Relaxed structures: Y2MnCoPb2

In Y2MnCoPb2, every Co atom was replaced by Fe, Ni or Ir. Each began in the structure of Y2MnCoPb2, and the atoms and the lattice relaxed within its symmetry.

Y2MnIrPb2 (P-4m2), held on the lattice of Y2MnCoPb2, spin-polarized, relaxed in PBEsol (VASP):
{"group": "P-4m2", "cell": {"a": 4.399, "c": 6.874}, "sites": [["Ir", "1a", 0, 0, 0], ["Mn", "1b", 0.5, 0.5, 0], ["Pb", "2g", 0, 0.5, 0.7464], ["Y", "2g", 0, 0.5, 0.2905]]}
